Relaxed structures: Mn2CoO6

The amount of Fe in a sheet of Mn2CoO6 was varied, by putting it in place of one Mn atom in cells of 27 and 18 atoms. In each cell the atoms and the in-plane lattice relaxed.

A sheet of Mn2CoO6, spin-polarized, not the ground state, relaxed in PBEsol:
9
Lattice="2.8248 0 0 -1.4124 7.2947 0 0 0 14.9493" pbc="T T F"
O 0 1.614 6.508
O 1.412 4.062 6.53
O 0 6.511 6.555
Co 0 0 7.475
Mn 1.412 2.414 7.459
Mn 0 4.881 7.491
O 1.412 0.784 8.395
O 0 3.233 8.42
O 1.412 5.681 8.441

A sheet of Mn2CoO6, spin-polarized, not the ground state, relaxed in r2SCAN:
9
Lattice="2.8414 0 0 -1.4207 7.3339 0 0 0 14.9493" pbc="T T F"
O 0 1.608 6.527
O 1.421 4.079 6.524
O 0 6.54 6.535
Co 0 0 7.475
Mn 1.421 2.429 7.476
Mn 0 4.905 7.473
O 1.421 0.793 8.414
O 0 3.255 8.425
O 1.421 5.726 8.422

Fe substituting for Mn in a sheet of Mn2CoO6, 16.7% Fe, spin-polarized, not the ground state, relaxed in PBEsol:
27
Lattice="4.2261 -7.3049 0 4.2261 7.3049 0 0 0 14.9493" pbc="T T F"
O 4.226 -5.687 6.534
O 2.84 -3.236 6.512
O 5.612 -3.236 6.512
O 2.814 1.61 6.532
O 5.638 1.61 6.532
O 4.226 4.068 6.511
O 1.409 -0.791 6.554
O 4.226 -0.831 6.575
O 7.043 -0.791 6.554
Co 4.226 -7.301 7.474
Mn 1.408 -2.418 7.465
Fe 4.226 -2.427 7.477
Mn 7.045 -2.418 7.465
Co 2.816 -0.003 7.482
Co 5.636 -0.003 7.482
Mn 1.411 2.418 7.475
Mn 4.226 2.418 7.476
Mn 7.041 2.418 7.475
O 4.226 -4.036 8.435
O 2.846 -1.626 8.414
O 5.607 -1.626 8.414
O 1.41 0.798 8.402
O 4.226 0.798 8.394
O 7.042 0.798 8.402
O 2.815 3.25 8.426
O 5.637 3.25 8.426
O 4.226 5.689 8.414

Fe substituting for Mn in a sheet of Mn2CoO6, 16.7% Fe, spin-polarized, not the ground state, relaxed in r2SCAN (doubtful):
27
Lattice="4.2399 -7.3271 0 4.2399 7.3271 0 0 0 14.9493" pbc="T T F"
O 4.24 -5.711 6.522
O 2.853 -3.229 6.514
O 5.627 -3.229 6.514
O 4.24 -0.85 6.545
O 2.818 1.614 6.51
O 5.662 1.614 6.51
O 4.24 4.092 6.517
O 1.415 -0.788 6.559
O 7.065 -0.788 6.559
Co 4.24 -7.319 7.482
Mn 1.41 -2.422 7.481
Fe 4.24 -2.425 7.462
Mn 7.07 -2.422 7.481
Co 2.829 -0.003 7.489
Co 5.65 -0.003 7.489
Mn 1.419 2.416 7.47
Mn 4.24 2.425 7.45
Mn 7.06 2.416 7.47
O 4.24 -4.04 8.422
O 2.86 -1.644 8.436
O 5.619 -1.644 8.436
O 1.414 0.811 8.422
O 4.24 0.779 8.381
O 7.066 0.811 8.422
O 2.827 3.251 8.415
O 5.652 3.251 8.415
O 4.24 5.708 8.44

Fe substituting for Mn in a sheet of Mn2CoO6, 25% Fe, spin-polarized, not the ground state, relaxed in PBEsol:
18
Lattice="1.4067 7.2954 0 -5.6283 0.0003 0 0 0 14.9493" pbc="T T F"
O -2.814 1.61 6.528
O -0.001 1.609 6.535
O -4.239 4.07 6.509
O -1.389 4.069 6.51
O -2.815 6.502 6.553
O -0.001 6.468 6.569
Co -2.813 0 7.483
Mn -4.22 2.413 7.473
Mn -1.409 2.413 7.474
Mn -2.814 4.886 7.464
Fe 0 4.875 7.47
Co 1.405 7.292 7.484
O -4.222 0.798 8.402
O -1.406 0.802 8.403
O -2.815 3.246 8.422
O 0 3.265 8.431
O -4.242 5.67 8.417
O -1.385 5.672 8.415

Fe substituting for Mn in a sheet of Mn2CoO6, 25% Fe, spin-polarized, not the ground state, relaxed in HSE06:
18
Lattice="1.4183 7.3216 0 -5.6474 -0.0049 0 0 0 14.9493" pbc="T T F"
O -2.82 1.629 6.526
O 0.006 1.598 6.53
O -4.256 4.099 6.529
O -1.385 4.109 6.52
O -2.841 6.51 6.567
O 0.018 6.468 6.556
Co -5.641 0 7.483
Mn -4.222 2.407 7.468
Mn -1.418 2.404 7.468
Mn -2.824 4.901 7.475
Fe -0.007 4.901 7.474
Co -1.405 7.317 7.482
O -4.255 0.812 8.406
O -1.385 0.815 8.398
O -2.819 3.243 8.402
O 0.002 3.289 8.406
O -4.257 5.685 8.429
O -1.377 5.661 8.426
